Relaxed structures: Sr3Ti2SnO9

A uniaxial stress strained Sr3Ti2SnO9 along [001]. Positive strain is tensile. The atoms and the rest of the lattice relaxed, so that the only stress is the imposed one.

Sr3Ti2SnO9 (P4/mmm), -0.8% uniaxial strain along [001], relaxed in PBEsol (VASP):
{"group": "P4/mmm", "cell": {"a": 3.966, "c": 11.743}, "sites": [["O", "1d", 0.5, 0.5, 0.5], ["O", "2f", 0, 0.5, 0], ["O", "2h", 0.5, 0.5, 0.1744], ["O", "4i", 0, 0.5, 0.3374], ["Sn", "1c", 0.5, 0.5, 0], ["Sr", "1b", 0, 0, 0.5], ["Sr", "2g", 0, 0, 0.1755], ["Ti", "2h", 0.5, 0.5, 0.3367]]}

Sr3Ti2SnO9 (P4/mmm), -1.6% uniaxial strain along [001], relaxed in PBEsol (VASP):
{"group": "P4/mmm", "cell": {"a": 3.974, "c": 11.648}, "sites": [["O", "1d", 0.5, 0.5, 0.5], ["O", "2f", 0, 0.5, 0], ["O", "2h", 0.5, 0.5, 0.1743], ["O", "4i", 0, 0.5, 0.3374], ["Sn", "1c", 0.5, 0.5, 0], ["Sr", "1b", 0, 0, 0.5], ["Sr", "2g", 0, 0, 0.1753], ["Ti", "2h", 0.5, 0.5, 0.3367]]}

Sr3Ti2SnO9 (P4/mmm), -2.4% uniaxial strain along [001], relaxed in PBEsol (VASP):
{"group": "P4/mmm", "cell": {"a": 3.982, "c": 11.553}, "sites": [["O", "1d", 0.5, 0.5, 0.5], ["O", "2f", 0, 0.5, 0], ["O", "2h", 0.5, 0.5, 0.1742], ["O", "4i", 0, 0.5, 0.3374], ["Sn", "1c", 0.5, 0.5, 0], ["Sr", "1b", 0, 0, 0.5], ["Sr", "2g", 0, 0, 0.1752], ["Ti", "2h", 0.5, 0.5, 0.3366]]}

Sr3Ti2SnO9 (P4/mmm), -2.4% uniaxial strain along [001], other dimensions held, relaxed in PBEsol (VASP):
{"group": "P4/mmm", "cell": {"a": 3.959, "c": 11.553}, "sites": [["O", "1d", 0.5, 0.5, 0.5], ["O", "2f", 0, 0.5, 0], ["O", "2h", 0.5, 0.5, 0.1741], ["O", "4i", 0, 0.5, 0.3373], ["Sn", "1c", 0.5, 0.5, 0], ["Sr", "1b", 0, 0, 0.5], ["Sr", "2g", 0, 0, 0.1751], ["Ti", "2h", 0.5, 0.5, 0.3366]]}
